Computed properties of W3Re (P4/mmm)

This crystal was built from Mo3Re (P4/mmm; itself made from Mo by substitution) by replacing Mo by W.

How was it computed?
We optimised the atoms and lattice with plane-wave r2SCAN in VASP, keeping the symmetry. We then ran LDA (GPAW) and all-electron LDA (VWN) (FLEUR) on the result. For comparison we relaxed it with the machine-learned potential PET-OMat-S.

Computing times, on virtual CPUs of a shared Intel Xeon server
Method | k-points | One run
r2SCAN (VASP) | 9×9×13 | not given
r2SCAN (GPAW) | 9×9×13 | 2 min on 4 CPUs
LDA (GPAW) | 9×9×13 | 1.8 min on 2 CPUs
LDA (VWN) (FLEUR) | 9×9×13 | not given
rSCAN (VASP) | 9×9×13 | not given
PET-OMat-S | n/a | under 1 s on 1 CPU
One run is the wall time to compute the 4-atom cell from scratch, at fixed geometry with those k-points, plus any analysis of its bands, orbitals and charges, which differs between methods.

The Fermi velocity is from interpolated bands, which at times puts it 10 to 20% too low. The density of states is a broadened average over interpolated bands, and can be 20% or more from the value at the Fermi level itself.

Where are the atoms?
The crystal is tetragonal, P4/mmm (No. 123), with a = 4.460 Å, c = 3.150 Å. Its sites are W 2f (0, 1/2, 0), 1d (1/2, 1/2, 1/2); Re 1b (0, 0, 1/2).

What does the calculation predict?
Property | Method and value
Formation energy (eV/atom) | r2SCAN gives 0.028, PET-OMat-S gives 0.042
Volume per atom (Å³) | r2SCAN gives 15.66, PET-OMat-S gives 15.90
Bulk modulus (GPa) | PET-OMat-S gives 302
Density of states at E_F (states/eV per atom) | r2SCAN gives 0.60, LDA gives 0.66, LDA (VWN) gives 0.66
Highest phonon at Γ (cm⁻¹) | PET-OMat-S gives 201
Mean Fermi velocity (10⁵ m/s) | r2SCAN gives 5.7, LDA gives 5.5, LDA (VWN) gives 5.5

It has no band gap in r2SCAN, and the states at the Fermi level are mainly W d and Re d.

What is known of its stability?
At 0 K, local-orbital PBEsol in the program CP2K finds no imaginary vibration at the zone centre. In r2SCAN it is unstable against its elements.